Computed properties of Nb5V (Cmmm)

This crystal was modelled from Ti5Cr (Cmmm) by replacing Ti by Nb, then replacing Cr by V.

The DFT code relaxed the cell in r2SCAN, with the DFT code's soft PAW datasets, plane waves to 500 eV, Gaussian smearing of 0.1 eV. A copy was also relaxed with the hybrid HSE06, PBEsol and the hybrid HSE12+SOC.

Computing times, on virtual CPUs of a shared AMD EPYC server
Method | k-points | One run
r2SCAN | 9×9×12 | 94 s on 1 CPU
PBEsol | 9×9×12 | 46 s on 1 CPU
r2SCAN+rVV10 | 9×9×12 | 46 s on 1 CPU
HSE06 | 7×7×10 | 53 s on 6 CPUs
HSE12+SOC | 7×7×10 | 4.8 min on 16 CPUs
One run is the wall time to compute the 6-atom cell from scratch, at fixed geometry with those k-points, plus any analysis of its bands, orbitals and charges, which differs between methods.

HSE06 tends to make a metal's bands too wide and its moments too large, so a GGA is often nearer to measurement. HSE12+SOC tends to make a metal's bands too wide and its moments too large, so a GGA is often nearer to measurement. HSE12 is a refit of the screened hybrid HSE06, with more exact exchange. The density of states is a broadened average over interpolated bands, and can be 20% or more from the value at the Fermi level itself.

Orthorhombic, Cmmm (No. 65), with a = 4.632 Å, b = 13.737 Å, c = 3.260 Å
Nb 2a (0, 0, 0), 4i (0, 0.3392, 0), 4j (0, 0.1641, 1/2)
V 2c (0, 1/2, 1/2)

Property | r2SCAN | HSE06 | PBEsol | HSE12+SOC
Formation energy (eV/atom) | 0.032 | 0.038 | 0.031 | n/a
Volume per atom (Å³) | 17.29 | 17.11 | 16.81 | 17.11
Bulk modulus (GPa) | n/a | n/a | 181 | n/a
Density of states at E_F (states/eV per atom) | 1.53 | 1.12 | 1.57 | 1.01
Shear modulus (GPa) | n/a | n/a | 28 | n/a
Debye temperature from elasticity (K) | n/a | n/a | 238 | n/a
Highest phonon at Γ (cm⁻¹) | 227 | 249 | 232 | n/a

It has no band gap in r2SCAN, and the states at the Fermi level are mainly Nb d and V d. It has none in HSE06 or HSE12+SOC either.

At 0 K, r2SCAN finds no imaginary vibration at the zone centre, though HSE06 finds almost no stiffness against one strain. In r2SCAN it is unstable against its elements.